Relaxed structures from a DFT study of interstitial P in LiNbO3 (R3c)

They can include metastable forms and reference structures, such as a clean host or a free molecule. Learned potentials proposed many of the starting structures, and made any amorphous part.

A periodic cell (Li38Nb38O114P, atomic moments summing to 0.9 μB), relaxed in r2SCAN:
191
Lattice="7.7065 10.3818 4.6279 12.8441 -1.4831 -4.6279 -5.1376 11.8649 -4.6279" pbc="T T T"
Li 7.706 10.379 -9.234
O 8.419 8.946 -7.661
O 6.146 10.504 -7.665
O 8.624 11.667 -7.673
Li 7.673 13.293 -6.978
Li 5.188 8.92 -6.901
Li 10.305 8.878 -6.922
Nb 10.341 14.654 -6.43
Nb 10.297 5.913 -6.227
Nb 2.587 10.422 -6.205
Nb 7.734 10.356 -6.232
O 12.047 2.93 -5.471
O 9.293 4.56 -5.352
O 9.614 7.458 -5.351
O 1.594 9.028 -5.367
O 6.725 9.013 -5.354
O 11.851 9.016 -5.38
O -0.88 10.207 -5.351
O 12.156 11.9 -5.356
O 4.08 13.458 -5.378
O 9.281 13.491 -5.369
O 12.033 14.603 -5.355
O 6.836 5.768 -5.341
O 11.973 5.759 -5.321
O 4.464 7.485 -5.344
O 4.256 10.236 -5.321
O 9.403 10.186 -5.337
O 1.863 11.936 -5.342
O 7.048 11.892 -5.349
O 6.682 14.514 -5.314
O 10.085 16.505 -5.348
O 11.966 18.038 -5.25
Li 12.833 7.462 -4.721
Li 10.18 2.899 -4.649
Li 2.575 7.423 -4.613
Li 7.73 7.42 -4.624
Li 0.018 11.87 -4.605
Li 5.143 11.895 -4.634
Li 10.285 11.853 -4.607
Li 12.807 16.311 -4.645
Li 7.213 16.147 -4.352
Nb 12.768 4.199 -4.143
Nb -2.574 13.274 -3.98
Nb 12.824 13.41 -3.951
Nb 10.278 -0.012 -3.933
Nb 7.691 4.461 -3.924
Nb 0.021 8.906 -3.918
Nb 5.142 8.903 -3.914
Nb 10.32 8.872 -3.924
Nb 7.702 13.317 -3.926
Nb 2.612 13.36 -3.924
Nb 15.423 17.785 -3.907
Nb 10.312 17.892 -3.803
O 13.847 2.831 -3.375
O 10.94 1.529 -3.065
O 3.573 3.072 -3.059
O 8.66 3.063 -3.06
O 1.018 7.531 -3.068
O 6.139 7.527 -3.051
O 11.353 7.488 -3.07
O -1.566 11.953 -3.071
O 8.721 11.971 -3.056
O 13.853 11.999 -3.068
O -1.788 14.82 -3.142
O 8.332 14.926 -3.091
O 8.595 -0.174 -3.041
O 5.86 1.558 -3.042
O 11.157 4.227 -3.004
O 6.024 4.28 -3.048
O 3.255 5.978 -3.046
O 8.418 5.975 -3.027
O 13.757 8.591 -3.037
O -1.648 8.707 -3.028
O 3.469 8.733 -3.04
O 8.636 8.694 -3.048
O 0.711 10.43 -3.038
O 5.842 10.434 -3.032
O 10.993 10.409 -3.034
O 16.073 10.414 -3.049
O 3.569 11.984 -3.033
O 0.911 13.151 -3.041
O 6.035 13.151 -3.025
O 11.167 13.164 -3.048
O 16.32 13.169 -3.03
O 3.268 14.907 -3.037
O 13.542 14.908 -3.019
O 1.007 16.424 -3.04
O 16.427 16.431 -3.034
O 6.051 16.486 -2.972
O 11.275 16.471 -2.983
O 8.616 17.64 -3
O 13.763 17.636 -3.014
O 3.411 17.662 -3.024
O 11.052 19.409 -2.996
O 13.735 5.556 -2.646
Li 0.039 5.921 -2.444
Li 7.723 1.476 -2.291
Li 5.134 5.923 -2.311
Li 10.329 5.914 -2.311
Li 15.72 5.926 -2.318
Li 2.576 10.383 -2.303
Li 7.733 10.375 -2.327
Li 12.882 10.403 -2.338
Li 0.07 14.802 -2.309
Li 5.138 14.829 -2.288
Li 10.259 14.839 -2.342
Li 15.423 14.83 -2.299
Li 7.722 19.3 -2.288
Nb 10.226 2.998 -1.658
Nb 5.144 2.96 -1.599
Nb 2.594 7.404 -1.617
Nb 7.704 7.407 -1.629
Nb 12.835 7.48 -1.551
Nb 18.048 7.461 -1.586
Nb 0.019 11.882 -1.618
Nb 5.145 11.859 -1.602
Nb 10.298 11.863 -1.612
Nb 15.37 11.87 -1.627
Nb 2.571 16.311 -1.584
Nb 7.711 16.324 -1.583
Nb 12.857 16.319 -1.594
Nb 5.154 20.733 -1.606
P 13.771 4.479 -1.423
O 4.16 1.568 -0.766
O 1.689 2.728 -0.816
O 4.455 4.507 -0.754
O 1.576 6.059 -0.761
O 9.293 10.49 -0.752
O 9.594 13.406 -0.756
O 1.872 0.04 -0.745
O 6.8 2.812 -0.702
O 9.589 4.516 -0.692
O 6.725 6.034 -0.74
O 11.753 6.156 -0.697
O 4.273 7.236 -0.742
O 9.35 7.275 -0.697
O 1.876 8.929 -0.713
O 7.011 8.95 -0.75
O 12.142 8.981 -0.705
O 17.289 8.981 -0.746
O 4.145 10.481 -0.73
O 14.391 10.491 -0.747
O 19.547 10.453 -0.745
O 1.671 11.658 -0.712
O 6.825 11.684 -0.747
O 11.958 11.696 -0.714
O 17.055 11.661 -0.745
O 4.449 13.398 -0.73
O 14.723 13.415 -0.735
O 1.614 14.929 -0.725
O 6.724 14.946 -0.734
O 11.866 14.952 -0.729
O 4.252 16.138 -0.718
O 9.388 16.135 -0.731
O 1.883 17.855 -0.706
O 7.025 17.859 -0.714
O 4.174 19.382 -0.717
O 1.75 20.601 -0.734
O 14.5 7.25 -0.635
Li 2.563 4.421 -0.119
Li 7.707 4.44 0.032
Li 5.145 8.886 0.015
Li 10.271 8.926 0.032
Li 15.427 8.944 0.02
Li 2.549 13.325 0.028
Li 7.71 13.341 -0.041
Li 12.851 13.356 0.01
Li 5.151 17.788 0.03
Nb 5.176 5.924 0.689
Nb 10.21 5.984 0.728
Nb 2.6 10.347 0.694
Nb 7.715 10.344 0.671
Nb 12.865 10.407 0.737
Nb 5.138 14.818 0.708
Nb 10.291 14.814 0.696
O 3.478 5.709 1.52
O 8.417 11.894 1.534
O 6.128 13.423 1.532
O 5.815 7.463 1.601
O 10.972 7.498 1.601
O 3.611 9.014 1.591
O 8.709 9.005 1.577
O 13.849 9.028 1.592
O 6.046 10.222 1.561
O 11.181 10.21 1.59
O 8.607 14.638 1.555
O 5.842 16.361 1.584
Li 5.107 11.869 2.323
Li 10.292 11.857 2.29
Li 7.693 7.428 2.354
Nb 7.718 13.252 2.939

A periodic cell (Li38Nb38O114P, charge +2, atomic moments summing to 0.9 μB), relaxed in r2SCAN:
191
Lattice="7.7065 10.3818 4.6279 12.8441 -1.4831 -4.6279 -5.1376 11.8649 -4.6279" pbc="T T T"
O 6.005 10.361 -7.835
O 8.554 11.632 -7.73
O 8.455 8.906 -7.59
Li 10.312 8.866 -6.906
Li 7.733 13.333 -6.941
Li 5.148 8.906 -6.644
Nb 2.562 10.412 -6.25
Nb 7.757 10.394 -6.257
Nb 10.28 14.861 -6.268
Nb 10.305 5.925 -6.222
O 9.294 4.58 -5.35
O 6.82 5.778 -5.408
O 11.982 5.753 -5.355
O 4.471 7.478 -5.381
O 9.633 7.483 -5.362
O 1.599 9.007 -5.401
O 6.708 9.04 -5.388
O 11.875 9.029 -5.36
O -0.869 10.208 -5.367
O 4.244 10.195 -5.381
O 7.006 11.916 -5.402
O 12.171 11.922 -5.351
O 4.124 13.497 -5.363
O 9.26 13.473 -5.361
O 11.941 14.627 -5.371
O 12.145 3.023 -5.348
O 9.378 10.233 -5.337
O 1.878 11.894 -5.337
O 6.794 14.669 -5.338
O 9.536 16.355 -5.303
O 11.815 17.753 -5.281
Li 12.88 16.222 -4.681
Nb 12.841 19.287 -4.743
Li 10.28 3.026 -4.601
Li 2.584 7.41 -4.635
Li 7.717 7.44 -4.646
Li 12.865 7.406 -4.617
Li 0.002 11.879 -4.64
Li 5.128 11.874 -4.639
Li 10.274 11.886 -4.636
Li 7.66 16.292 -4.598
Nb 7.736 13.346 -3.953
Nb -2.547 13.35 -3.959
Nb 10.229 0.105 -3.905
Nb 7.701 4.459 -3.945
Nb 12.846 4.452 -3.909
Nb 0.015 8.905 -3.934
Nb 5.153 8.907 -3.927
Nb 10.305 8.888 -3.913
Nb 2.576 13.376 -3.914
Nb 12.866 13.361 -3.946
Nb 10.208 17.704 -3.914
Nb 15.525 17.791 -3.909
O 13.673 17.795 -3.203
O 11.149 19.31 -3.205
O 3.555 3.07 -3.055
O 13.829 3.074 -3.051
O 6.025 4.274 -3.051
O 3.244 5.98 -3.066
O 8.387 6.008 -3.057
O 1.008 7.53 -3.066
O 8.626 8.723 -3.068
O 3.565 12.004 -3.072
O 13.848 12.001 -3.057
O 6.03 13.162 -3.072
O 16.296 13.175 -3.051
O 13.524 14.942 -3.094
O 1.003 16.494 -3.05
O 8.603 -0.099 -2.969
O 5.821 1.497 -3.01
O 10.994 1.581 -3.015
O 8.699 3.118 -3.048
O 11.168 4.296 -3.035
O 13.562 5.981 -3.038
O 11.303 7.532 -3.046
O 6.138 7.553 -3.042
O -1.648 8.712 -3.045
O 3.483 8.716 -3.043
O 13.814 8.694 -3.049
O 0.703 10.44 -3.045
O 5.823 10.436 -3.041
O 10.988 10.442 -3.045
O 16.126 10.434 -3.037
O -1.581 11.966 -3.025
O 8.707 11.978 -3.044
O 0.886 13.186 -3.049
O 11.18 13.181 -3.036
O -1.915 14.866 -3.023
O 3.252 14.912 -3.041
O 8.367 14.883 -3.037
O 6.117 16.432 -3.031
O 11.211 16.404 -2.975
O 16.427 16.393 -3.021
O 8.557 17.636 -3.004
O 3.46 17.65 -3.032
Li 5.136 5.954 -2.382
Li 2.608 10.389 -2.388
Li 7.704 10.364 -2.381
Li 7.707 1.53 -2.277
Li 0.003 5.924 -2.304
Li 10.287 5.941 -2.308
Li 15.472 5.963 -2.271
Li 12.87 10.367 -2.308
Li 5.14 14.837 -2.312
Li 10.24 14.818 -2.287
Li 15.411 14.836 -2.308
Li 0.011 14.859 -2.315
Li 7.714 19.287 -2.304
Nb 5.155 2.939 -1.665
Nb -0.048 11.883 -1.66
Nb 10.321 11.899 -1.655
Nb -0.042 2.967 -1.603
Nb 10.272 2.995 -1.593
Nb 2.53 7.402 -1.625
Nb 7.756 7.384 -1.626
Nb 12.87 7.379 -1.607
Nb 5.165 11.928 -1.636
Nb 15.418 11.892 -1.617
Nb 7.691 16.302 -1.589
Nb 12.822 16.297 -1.623
Nb 2.587 16.354 -1.61
Nb 5.16 20.75 -1.616
O 4.243 7.205 -0.802
O 7.06 8.979 -0.81
O 4.13 10.536 -0.811
O 1.895 0.031 -0.747
O 4.092 1.604 -0.715
O 1.636 2.764 -0.724
O 6.801 2.791 -0.73
O 4.408 4.479 -0.698
O 9.581 4.538 -0.724
O 1.57 6.03 -0.738
O 11.869 6.046 -0.716
O 6.733 6.076 -0.721
O 14.548 7.211 -0.736
O 9.424 7.251 -0.739
O 1.9 8.947 -0.728
Li 5.146 8.901 -0.695
O 12.197 8.946 -0.749
O 9.321 10.491 -0.719
O 14.416 10.534 -0.746
O 19.513 10.503 -0.74
O 1.684 11.723 -0.727
O 6.809 11.696 -0.726
O 11.959 11.682 -0.725
O 17.086 11.744 -0.691
O 4.439 13.431 -0.74
O 9.605 13.395 -0.739
O 14.716 13.422 -0.743
O 6.699 14.935 -0.722
O 1.567 14.983 -0.741
O 11.883 14.959 -0.713
O 4.247 16.148 -0.72
O 9.376 16.107 -0.73
O 7.025 17.849 -0.715
O 1.899 17.887 -0.736
O 4.188 19.375 -0.699
O 17.169 9.085 -0.65
O 1.841 20.639 -0.647
Li 0.064 0.093 -0.043
Li 2.507 4.414 -0.003
Li 7.703 4.464 0.012
Li 10.348 8.86 -0.017
Li 15.311 8.915 -0.044
Li 7.699 13.343 0.012
Li 2.575 13.427 -0.021
Li 12.846 13.351 -0.005
Li 5.183 17.769 0.022
Nb 5.07 5.822 0.574
Nb 7.836 10.359 0.59
Nb 2.533 10.51 0.581
Nb 10.274 5.93 0.715
Nb 12.848 10.363 0.686
Nb 5.142 14.832 0.714
Nb 10.255 14.822 0.717
O 3.692 8.993 1.45
O 5.802 7.618 1.461
O 13.896 8.99 1.529
O 5.941 10.131 1.459
O 3.44 5.768 1.625
O 10.967 7.48 1.576
O 8.673 9 1.59
O 11.171 10.18 1.568
O 8.341 11.879 1.584
O 6.108 13.451 1.589
O 8.583 14.631 1.584
O 5.84 16.363 1.592
P 5.145 8.906 2.034
Li 10.264 11.855 2.322
Li 7.645 7.441 2.356
Li 5.146 11.812 2.36

A periodic cell (Li38Nb38O114P, charge -1), relaxed in r2SCAN:
191
Lattice="7.7065 10.3818 4.6279 12.8441 -1.4831 -4.6279 -5.1376 11.8649 -4.6279" pbc="T T T"
O 8.44 8.907 -7.668
O 6.191 10.436 -7.75
O 8.679 11.605 -7.664
Li 5.155 8.899 -6.952
Li 10.318 8.908 -6.931
O 5.399 12.814 -6.84
Li 8.124 13.208 -6.726
Nb 10.283 5.961 -6.254
Nb 7.721 10.344 -6.272
Nb 2.561 10.426 -6.265
Nb 10.323 14.895 -6.234
O 9.253 4.606 -5.379
O 11.972 5.726 -5.374
O 4.435 7.492 -5.358
O 1.561 9.038 -5.378
O 6.697 9.012 -5.376
O 11.862 9.045 -5.369
O -0.896 10.215 -5.361
O 4.243 10.249 -5.387
O 9.41 10.167 -5.379
O 12.003 14.69 -5.353
O 11.858 17.904 -5.363
O 6.8 5.773 -5.346
O 9.607 7.462 -5.345
O 1.89 11.944 -5.346
O 7.195 11.89 -5.313
O 12.143 11.949 -5.343
O 9.356 13.531 -5.321
O 6.826 14.664 -5.303
O 9.596 16.406 -5.348
O 4.003 13.736 -5.185
O 12.051 2.826 -5.123
Li 10.074 2.935 -5.103
Li 5.17 12.028 -5.035
Li 2.561 7.447 -4.625
Li 7.704 7.433 -4.619
Li 12.843 7.471 -4.634
Li 0.023 11.89 -4.612
Li 10.26 11.872 -4.611
Li 7.707 16.333 -4.615
Li 12.857 16.337 -4.592
Nb 10.216 -0.077 -3.948
Nb 7.696 4.463 -3.925
Nb 12.873 4.571 -3.879
Nb 0.028 8.932 -3.941
Nb 5.135 8.947 -3.933
Nb 10.307 8.937 -3.934
Nb -2.519 13.326 -3.948
Nb 2.618 13.365 -3.899
Nb 7.702 13.393 -3.893
Nb 12.829 13.382 -3.915
Nb 10.272 17.813 -3.908
Nb 15.412 17.783 -3.925
P 11.603 1.81 -3.574
O 8.427 -0.232 -3.137
O 8.377 6.013 -3.053
O 1.008 7.553 -3.072
O 6.119 7.572 -3.06
O 3.458 8.746 -3.055
O 8.613 8.733 -3.062
O 16.085 10.455 -3.079
O -1.547 11.96 -3.066
O 13.821 11.983 -3.061
O 16.42 16.422 -3.051
O 5.815 1.561 -3.035
O 3.526 3.101 -3.047
O 8.692 3.109 -3.047
O 13.96 3.227 -3.045
O 6.013 4.287 -3.048
O 3.253 6.007 -3.042
O 13.607 6.087 -3.048
O 11.3 7.567 -3.048
O -1.661 8.712 -3.045
O 13.745 8.772 -3.04
O 0.7 10.444 -3.04
O 5.841 10.449 -3.034
O 10.962 10.475 -3.041
O 3.536 11.978 -2.993
O 8.722 12.018 -3.029
O 0.849 13.189 -3.035
O 6.036 13.195 -3.033
O 11.172 13.208 -3.014
O 16.317 13.185 -3.016
O -1.898 14.888 -3.042
O 8.423 14.913 -3.012
O 13.533 14.897 -3.017
O 0.983 16.449 -3.02
O 6.138 16.442 -3.031
O 11.27 16.441 -3.038
O 3.446 17.626 -3.029
O 8.601 17.632 -3.03
O 13.738 17.621 -3.037
O 10.973 19.326 -3.027
O 11.241 4.519 -2.937
O 3.217 14.905 -2.929
Li 7.721 1.478 -2.312
Li 0.035 6.003 -2.346
Li 5.133 5.964 -2.318
Li 10.255 6.015 -2.256
Li 15.441 5.974 -2.282
Li 2.566 10.389 -2.292
Li 7.727 10.41 -2.342
Li 12.817 10.399 -2.298
Li 0.005 14.832 -2.314
Li 5.131 14.845 -2.325
Li 15.409 14.846 -2.297
Li 10.277 14.858 -2.276
Li 7.663 19.274 -2.325
Nb 10.371 2.95 -1.759
Nb 5.131 2.996 -1.603
Nb 2.576 7.433 -1.619
Nb 7.715 7.432 -1.638
Nb 17.993 7.387 -1.619
Nb 12.853 7.465 -1.584
Nb 15.34 11.848 -1.636
Nb 0.023 11.927 -1.622
Nb 5.129 11.867 -1.623
Nb 10.26 11.892 -1.591
Nb 2.572 16.316 -1.58
Nb 7.7 16.334 -1.596
Nb 12.825 16.333 -1.591
Nb 5.145 20.729 -1.635
O 1.896 0.051 -0.759
O 4.138 1.598 -0.762
O 1.546 6.071 -0.769
O 6.723 6.065 -0.755
O 7.008 8.982 -0.753
O 17.022 11.58 -0.799
O 1.664 2.775 -0.73
O 6.728 2.844 -0.66
O 4.42 4.539 -0.733
O 9.647 4.593 -0.747
O 11.906 6.118 -0.681
O 4.243 7.259 -0.744
O 9.373 7.283 -0.746
O 14.538 7.275 -0.71
O 17.266 8.897 -0.741
O 1.88 8.976 -0.746
O 12.137 9.002 -0.738
O 4.159 10.504 -0.728
O 9.282 10.507 -0.742
O 14.364 10.494 -0.745
O 1.684 11.698 -0.735
O 6.812 11.711 -0.737
O 11.939 11.725 -0.719
O 4.46 13.415 -0.725
O 9.569 13.432 -0.707
O 14.729 13.41 -0.722
O 1.582 14.963 -0.688
O 6.715 14.962 -0.725
O 11.835 14.972 -0.713
O 4.252 16.174 -0.693
O 9.375 16.161 -0.708
O 1.863 17.874 -0.719
O 7.007 17.867 -0.731
O 4.138 19.393 -0.735
O 1.686 20.579 -0.736
Li 7.771 4.438 -0.037
Li 2.53 4.473 0.01
Li 5.122 8.902 0.003
Li 10.277 8.897 0.023
Li 15.387 8.918 0.011
Li 2.569 13.346 -0.003
Li 7.686 13.363 -0.024
Li 12.829 13.371 0.021
Li 5.146 17.826 0.009
Li 2.577 22.223 -0.003
Nb 5.168 5.929 0.692
Nb 10.237 5.869 0.667
Nb 7.673 10.347 0.66
Nb 2.567 10.382 0.701
Nb 12.825 10.398 0.724
Nb 5.129 14.842 0.699
Nb 10.245 14.849 0.727
O 8.415 11.934 1.537
O 3.516 5.808 1.609
O 5.848 7.491 1.553
O 10.914 7.495 1.562
O 3.567 9.017 1.571
O 8.664 9.036 1.582
O 13.759 9.006 1.599
O 6.019 10.21 1.558
O 11.138 10.223 1.566
O 6.13 13.49 1.589
O 8.573 14.689 1.637
O 5.844 16.348 1.618
Li 7.709 7.409 2.33
Li 10.305 11.84 2.311
Li 5.11 11.865 2.309
Nb 7.744 13.21 2.941
O 6.696 11.86 3.721

A periodic cell (Li16Nb16O48P, charge -1), relaxed in r2SCAN:
81
Lattice="-5.1376 -8.8986 0 -10.2753 0 0 -5.1376 -2.9662 -9.2559" pbc="T T T"
Li -17.914 -7.463 -9.173
Li -12.877 -7.513 -9.184
Li -5.151 -2.983 -9.137
Nb -12.795 -10.463 -8.58
Nb -15.419 -5.845 -8.583
Nb -17.942 -10.386 -8.506
Nb -10.203 -5.957 -8.499
O -11.764 -2.878 -7.754
O -14.496 -10.6 -7.72
O -12.186 -8.882 -7.687
O -14.408 -7.289 -7.673
O -11.928 -6.115 -7.669
O -9.552 -4.402 -7.653
O -9.323 -10.563 -7.621
O -17.238 -8.848 -7.631
O -9.269 -7.338 -7.614
O -6.783 -6.115 -7.644
O -14.721 -4.388 -7.621
O -6.637 -2.821 -7.587
Li -15.351 -8.933 -6.967
Li -10.296 -8.941 -7.016
Li -12.78 -4.432 -6.988
Li -7.641 -4.412 -6.949
Nb -12.927 -7.374 -6.304
Nb -10.233 -2.955 -6.267
Nb -7.65 -7.386 -6.236
Nb -5.019 -2.974 -6.051
O -13.405 -3.102 -5.651
O -16.045 -10.281 -5.421
O -10.935 -10.267 -5.378
O -13.797 -8.771 -5.354
O -8.68 -8.73 -5.407
O -11.159 -7.518 -5.399
O -8.412 -5.869 -5.357
O -13.487 -5.841 -5.37
O -11.176 -4.335 -5.382
O -8.557 -3.146 -5.403
O -16.274 -7.55 -5.307
O -6.091 -4.4 -5.348
Li -17.908 -10.243 -4.778
Li -15.336 -5.947 -4.569
Li -10.306 -5.848 -4.586
Li -7.69 -1.511 -4.641
Nb -10.359 -8.691 -4.069
Nb -7.721 -4.5 -3.961
Nb -12.777 -4.284 -3.994
Nb -15.423 -8.916 -3.912
P -4.396 -2.921 -3.253
O -4.009 -1.229 -3.309
O -6.794 -9.07 -3.057
O -9.541 -7.352 -3.056
O -11.819 -2.872 -3.072
O -7.254 -2.872 -3.095
O -11.914 -9.064 -3.028
O -14.685 -7.458 -2.969
O -11.799 -5.752 -3.027
O -6.697 -5.751 -2.961
O -4.167 -4.966 -3.038
O -9.363 -4.67 -3.032
O -9.29 -1.351 -3
Li -12.79 -7.304 -2.328
Li -10.119 -2.989 -2.283
Li -7.709 -7.485 -2.238
Li -6.045 -3.348 -1.839
Nb -2.609 -1.674 -1.707
Nb -5.069 -6.02 -1.568
Nb -10.298 -5.927 -1.607
Nb -7.752 -1.4 -1.61
O -8.355 -8.96 -0.775
O -11.271 -7.334 -0.764
O -6.056 -1.767 -0.752
O -13.565 -8.828 -0.674
O -6.098 -7.4 -0.733
O -8.592 -6.174 -0.744
O -13.683 -6.124 -0.661
O -10.928 -4.427 -0.663
O -8.664 -2.842 -0.718
O -11.163 -1.718 -0.713
O -5.794 -4.541 -0.573
O -3.422 -2.892 -0.479
Li -5.111 -0.036 -0.044

A periodic cell (Li16Nb16O48P, charge +5), relaxed in r2SCAN:
81
Lattice="-5.1376 -8.8986 0 -10.2753 0 0 -5.1376 -2.9662 -9.2559" pbc="T T T"
Nb -7.722 -4.489 -9.22
Nb -17.934 -10.404 -8.687
Nb -12.9 -10.182 -8.631
Nb -10.363 -6.044 -8.568
Nb -15.264 -5.887 -8.459
O -9.362 -4.434 -7.794
O -14.461 -10.571 -7.685
O -17.381 -8.87 -7.653
O -9.304 -7.286 -7.65
O -6.875 -5.884 -7.742
O -6.793 -2.95 -7.694
O -11.793 -2.821 -7.708
O -9.271 -10.664 -7.581
O -12.072 -8.826 -7.579
O -14.421 -7.356 -7.597
O -11.997 -6.118 -7.629
O -14.635 -4.433 -7.443
Li -12.724 -4.419 -7.083
Li -15.49 -8.947 -7.035
Li -10.157 -8.936 -6.993
Li -7.698 -4.473 -6.522
Nb -5.368 -2.897 -6.37
Nb -12.847 -7.457 -6.27
Nb -7.725 -7.351 -6.25
Nb -10.203 -3.012 -6.298
Li -17.9 -10.197 -6.081
O -15.996 -10.327 -5.527
O -10.96 -10.291 -5.373
O -8.752 -8.703 -5.397
O -16.332 -7.612 -5.402
O -11.309 -4.306 -5.396
O -13.792 -8.804 -5.288
O -11.2 -7.503 -5.26
O -13.56 -5.873 -5.347
O -8.362 -5.834 -5.31
O -6.091 -4.265 -5.278
O -8.587 -3.184 -5.324
O -13.437 -2.59 -4.9
Li -5.213 -5.94 -4.654
Li -10.221 -5.833 -4.648
Li -7.672 -1.553 -4.589
Nb -15.345 -8.972 -4.053
Nb -10.343 -8.739 -3.972
Nb -12.871 -4.633 -4.007
Nb -7.721 -4.454 -3.824
P -2.781 -1.824 -3.567
O -7.029 -9.463 -3.478
O -4.245 -4.673 -3.08
O -11.933 -9.1 -3.03
O -14.872 -7.442 -3.042
O -9.569 -7.364 -2.991
O -6.768 -5.85 -2.987
O -11.854 -5.807 -3.001
O -9.432 -4.598 -3.001
O -7.025 -2.901 -2.986
O -9.341 -1.372 -3.021
O -4.136 -1.393 -2.999
O -12.28 -2.938 -2.856
Li -7.715 -7.713 -2.37
Li -12.908 -7.466 -2.34
Li -5.109 -2.976 -2.256
Li -10.431 -2.84 -2.174
Nb -5.166 -5.973 -1.651
Nb -10.295 -5.833 -1.594
Nb -7.675 -1.493 -1.617
O -13.525 -8.83 -0.781
O -11.24 -7.275 -0.753
O -13.761 -6.149 -0.769
O -8.346 -8.794 -0.677
O -6.122 -7.3 -0.679
O -8.581 -6.017 -0.67
O -5.821 -4.388 -0.721
O -3.577 -2.912 -0.684
O -6.05 -1.668 -0.677
O -10.947 -4.389 -0.619
O -8.713 -2.817 -0.646
O -11.075 -1.617 -0.581
Li -15.339 -8.829 -0.153
Li -10.298 -8.867 -0.111
Li -12.862 -4.549 -0.056
Li -7.698 -4.37 -0.102
